Hexagonal Cu2SnBi from first principles

The starting structure is that of SnCu (P6_3/mmc), with 1/2 of the Sn replaced by Bi in one ordered arrangement.

PBE: plane-wave DFT (VASP), gave the structure
PET-OMat-S: machine-learned potential, relaxed for itself

Computing times, on virtual CPUs of a shared server
Method | k-points | One run
PBE (VASP) | 10×10×7 | not given
r2SCAN (GPAW) | 10×10×7 | 2.7 min on 4 CPUs
PET-OMat-S | n/a | under 1 s on 1 CPU
One run is the wall time to compute the 4-atom cell from scratch, at fixed geometry with those k-points, plus any analysis of its bands, orbitals and charges, which differs between methods.

The plasma energy is the unscreened one, from the bands' slopes on the Fermi surface, which was sampled on a fine grid of its own, and not on the k-mesh. It is not the plasmon's energy, which is shifted by transitions between bands. Among metals that have been measured, Drude fits to optical data mostly come within 10% of such values for simple and noble metals. They are up to about 40% lower for transition metals and their compounds, and lower still for strongly correlated ones. The mean over directions is a root mean square. Spin-orbit coupling can matter with Bi: in tests on metals with 5d elements, it lowered the plasma energy by 5% typically and 17% at most. The product ρλ of resistivity and mean free path follows from the Fermi surface alone, which was sampled on a fine grid of its own, and not on the k-mesh. It assumes one mean free path λ for all electrons, and gives neither ρ nor λ by itself. The smaller it is, the less resistivity a thin film's or wire's surfaces add. As a guide to real films it is rough: among metals that have been measured, fits to resistivity against thickness match it for some, and are larger for most, at times tenfold. The mean over directions is a harmonic one. Spin-orbit coupling can matter with Bi: in tests on W and Pt, it raised ρλ by 10 to 25%.

The crystal is hexagonal, P-6m2 (No. 187), with a = 4.313 Å, c = 5.157 Å. Its sites are Cu 2g (0, 0, 0.257); Sn 1f (2/3, 1/3, 1/2); Bi 1c (1/3, 2/3, 0).

At 0 K, PBE finds no imaginary vibration at the zone centre. In PBE it is unstable against its elements.

Method | Formation energy (eV/atom) | Volume per atom (Å³) | Drude plasma energy (mean over directions), in eV | Resistivity times mean free path, ρλ (mean over directions), in 10⁻¹⁶ Ω m²
PBE | 0.045 | 20.77 | 7.36 | 9.86
PET-OMat-S | 0.063 | 20.56 | n/a | n/a

It has no band gap in PBE.